Relaxed structures: Ba2Pt4InSn

One point defect at a time was put into Ba2Pt4InSn: Sn-on-Pt antisite (next to 3 Pt and 3 Sn); Pt vacancy (next to 3 In and 3 Pt). The perfect cell has 32 atoms. Its lattice was held, and the atoms relaxed.

Ba2Pt4InSn (P-3m1), relaxed in PBEsol:
{"group": "P-3m1", "cell": {"a": 4.601, "c": 10.967}, "sites": [["Ba", "2d", "1/3", "2/3", 0.7503], ["In", "1a", 0, 0, 0], ["Pt", "2d", "1/3", "2/3", 0.0409], ["Pt", "2d", "1/3", "2/3", 0.4553], ["Sn", "1b", 0, 0, 0.5]]}

A neutral Sn-on-Pt antisite (next to 3 Pt and 3 Sn) in Ba2Pt4InSn (P-3m1), 32-atom cell, relaxed in r2SCAN:
{"group": "P3m1", "cell": {"a": 9.247, "c": 11.197}, "sites": [["Ba", "1a", 0, 0, 0.2454], ["Ba", "1c", "2/3", "1/3", 0.7419], ["Ba", "3d", 0.0036, 0.5018, 0.2449], ["Ba", "3d", 0.1755, 0.3511, 0.7623], ["In", "1b", "1/3", "2/3", 0.0083], ["In", "3d", 0.3325, 0.1663, 0.9983], ["Pt", "1a", 0, 0, 0.9561], ["Pt", "1c", "2/3", "1/3", 0.0334], ["Pt", "1c", "2/3", "1/3", 0.4363], ["Pt", "3d", 0.001, 0.5005, 0.9562], ["Pt", "3d", 0.0039, 0.5019, 0.541], ["Pt", "3d", 0.1572, 0.3144, 0.4706], ["Pt", "3d", 0.1661, 0.3322, 0.0484], ["Sn", "1a", 0, 0, 0.5779], ["Sn", "1b", "1/3", "2/3", 0.5063], ["Sn", "3d", 0.3476, 0.1738, 0.4765]]}

A neutral Sn-on-Pt antisite (next to 3 Pt and 3 Sn) in Ba2Pt4InSn (P-3m1), 32-atom cell, relaxed in PBEsol:
{"group": "P3m1", "cell": {"a": 9.203, "c": 10.967}, "sites": [["Ba", "1a", 0, 0, 0.2455], ["Ba", "1c", "2/3", "1/3", 0.7408], ["Ba", "3d", 0.0034, 0.5017, 0.246], ["Ba", "3d", 0.1771, 0.3543, 0.7619], ["In", "1b", "1/3", "2/3", 0.0102], ["In", "3d", 0.332, 0.166, 0.9977], ["Pt", "1a", 0, 0, 0.9522], ["Pt", "1c", "2/3", "1/3", 0.0324], ["Pt", "1c", "2/3", "1/3", 0.4366], ["Pt", "3d", 0.0012, 0.5006, 0.9573], ["Pt", "3d", 0.0033, 0.5016, 0.5424], ["Pt", "3d", 0.1583, 0.3165, 0.469], ["Pt", "3d", 0.1658, 0.3316, 0.0478], ["Sn", "1a", 0, 0, 0.5842], ["Sn", "1b", "1/3", "2/3", 0.5037], ["Sn", "3d", 0.3457, 0.1729, 0.4761]]}

A neutral Pt vacancy (next to 3 In and 3 Pt) in Ba2Pt4InSn (P-3m1), 32-atom cell, relaxed in r2SCAN:
{"group": "P3m1", "cell": {"a": 9.247, "c": 11.197}, "sites": [["Ba", "1a", 0, 0, 0.2417], ["Ba", "1c", "2/3", "1/3", 0.7542], ["Ba", "3d", 0.1699, 0.3398, 0.7459], ["Ba", "3d", 0.5002, 0.0004, 0.2507], ["In", "1b", "1/3", "2/3", 0.9836], ["In", "3d", 0.3272, 0.1636, 0.009], ["Pt", "1a", 0, 0, 0.549], ["Pt", "1c", "2/3", "1/3", 0.048], ["Pt", "1c", "2/3", "1/3", 0.4599], ["Pt", "3d", 0.0007, 0.5004, 0.5446], ["Pt", "3d", 0.1662, 0.3324, 0.4545], ["Pt", "3d", 0.1662, 0.3324, 0.0367], ["Pt", "3d", 0.5012, 0.0023, 0.9609], ["Sn", "1b", "1/3", "2/3", 0.4961], ["Sn", "3d", 0.3321, 0.166, 0.5013]]}

A neutral Pt vacancy (next to 3 In and 3 Pt) in Ba2Pt4InSn (P-3m1), 32-atom cell, relaxed in PBEsol:
{"group": "P3m1", "cell": {"a": 9.203, "c": 10.967}, "sites": [["Ba", "1a", 0, 0, 0.2411], ["Ba", "1c", "2/3", "1/3", 0.7542], ["Ba", "3d", 0.1697, 0.3394, 0.7459], ["Ba", "3d", 0.5, 0, 0.2509], ["In", "1b", "1/3", "2/3", 0.9828], ["In", "3d", 0.3262, 0.1631, 0.0092], ["Pt", "1a", 0, 0, 0.548], ["Pt", "1c", "2/3", "1/3", 0.0474], ["Pt", "1c", "2/3", "1/3", 0.4585], ["Pt", "3d", 0.0007, 0.5004, 0.5461], ["Pt", "3d", 0.1663, 0.3325, 0.4534], ["Pt", "3d", 0.1666, 0.3333, 0.0369], ["Pt", "3d", 0.5014, 0.0028, 0.9614], ["Sn", "1b", "1/3", "2/3", 0.4966], ["Sn", "3d", 0.3324, 0.1662, 0.5011]]}
